Tetragonal Cs2MgSnP2 from first principles

Cs2MgSnP2 was derived from Cs2MgCdP2 (P-4m2) by replacing Cd by Sn.

We optimised the atoms and lattice with plane-wave r2SCAN in VASP, keeping the symmetry. For comparison we relaxed it with PBEsol (VASP) and the machine-learned potential PET-OMat-S.

Computing times, on virtual CPUs of a shared Intel Xeon server
Method | k-points | One run
r2SCAN (VASP) | 9×9×5 | not given
r2SCAN (GPAW) | 9×9×5 | 3.5 min on 8 CPUs
PBEsol (VASP) | 9×9×5 | not given
HLE17 (VASP) | 9×9×5 | not given
N12-SX (VASP) | 5×5×3 | not given
HSE06 (VASP) | 5×5×3 | not given
PET-OMat-S | n/a | under 1 s on 1 CPU
One run is the wall time to compute the 6-atom cell from scratch, at fixed geometry with those k-points, plus any analysis of its bands, orbitals and charges, which differs between methods.

An atom moved by 0.9 Å as the cell relaxed, so its bonds may not be those that it was built with. The cell's proportions changed by 32% as it relaxed. The formation energy's elemental references include orthorhombic P. The density of states is a broadened average over interpolated bands, and can be 20% or more from the value at the Fermi level itself.

The crystal is tetragonal (P-4m2). Its primitive cell in POSCAR format:
Cs2MgSnP2
1.0
4.6555 0 0
0 4.6555 0
0 0 12.0906
Mg P Sn Cs
1 2 1 2
Direct
0 0 0
0 0.5 0.8928
0.5 0 0.1072
0.5 0.5 0
0 0.5 0.2698
0.5 0 0.7302

At 0 K, PET-OMat-S finds almost no stiffness against one strain.

Property | r2SCAN | PBEsol | PET-OMat-S
Formation energy (eV/atom) | −0.444 | −0.377 | −0.367
Volume per atom (Å³) | 43.67 | 41.70 | 45.61
Density of states at E_F (states/eV per atom) | 0.35 | 0.40 | n/a

It has no band gap in r2SCAN. Local-orbital PBEsol in the program SIESTA has no result, as its relaxation didn't settle in 14 steps.